Relaxed structures: WMoO6

In WMoO6, every W atom was replaced by Cr, Te or Re. Each began in the structure of WMoO6, and the atoms and the lattice relaxed within its symmetry.

TeMoO6 (Pmm2), held on the lattice of WMoO6, relaxed in PBEsol (VASP):
{"group": "Pmm2", "cell": {"a": 3.77, "b": 7.498, "c": 3.945}, "sites": [["Mo", "1a", 0, 0, 0.0603], ["O", "1a", 0, 0, 0.4958], ["O", "1b", 0, 0.5, 0.4888], ["O", "1c", 0.5, 0, 0.0013], ["O", "1d", 0.5, 0.5, 0.9929], ["O", "2g", 0, 0.2474, 0.9871], ["Te", "1b", 0, 0.5, 0.9868]]}
